Triclinic TaNb2MoC4 from first principles

This crystal was built from TaNb2MoC4 (C2/m; itself made from TiTaC2 by substitution) by rearranging the Nb and Ta atoms into a pattern of space group P-1.

The geometry is from r2SCAN (our DFT code, 500 eV cutoff) under symmetry constraints. Single-point runs followed with the hybrid HSE06 (our DFT code). Values from PBEsol (our DFT code) follow a separate relaxation.

Computing times, on virtual CPUs of a shared AMD EPYC server
Method | k-points | One run
r2SCAN (our DFT code) | 6×6×6 | 2.7 min on 1 CPU
PBEsol (our DFT code) | 6×6×6 | 1.7 min on 1 CPU
v2-sregTM (VASP) | 6×6×6 | not given
r2SCAN+SOC (our DFT code) | 6×6×6 | 3.7 min on 4 CPUs
HSE06 (our DFT code) | 6×6×6 | 4 min on 8 CPUs
One run is the wall time to compute the 16-atom cell from scratch, at fixed geometry with those k-points, plus any analysis of its bands, orbitals and charges, which differs between methods.

The formation energy's elemental references include diamond-cubic C. HSE06 tends to make a metal's bands too wide and its moments too large, so a GGA is often nearer to measurement. The density of states is a broadened average over interpolated bands, and can be 20% or more from the value at the Fermi level itself.

{"space_group": "P-1 (No. 2)", "abc_angstrom": [5.444, 6.282, 6.299], "angles": [60.36, 73.07, 73.34], "sites": [["C", "2i", 0.248, 0.3788, 0.6218], ["C", "2i", 0.7432, 0.1331, 0.3685], ["C", "2i", 0.2508, 0.873, 0.1269], ["C", "2i", 0.2519, 0.3777, 0.1223], ["Nb", "2i", 0.485, 0.0016, 0.2584], ["Ta", "2i", 0.4925, 0.4969, 0.2548], ["Mo", "2i", 0.0094, 0.2256, 0.4975], ["Nb", "2i", 0.0006, 0.2492, 0.0022]]}

At 0 K, PBEsol finds no imaginary vibration at the zone centre.

Formation energy (eV/atom): r2SCAN gives −0.528, PBEsol gives −0.482
Volume per atom (Å³): r2SCAN gives 11.03, PBEsol gives 10.80
Bulk modulus (GPa): PBEsol gives 328
Density of states within 0.4 eV of E_F (states/eV per atom): r2SCAN gives 0.29, HSE06 gives 0.23, PBEsol gives 0.32

It has no band gap in r2SCAN, and the states at the Fermi level are mainly Nb d, Mo d and C p. It has none in HSE06 either.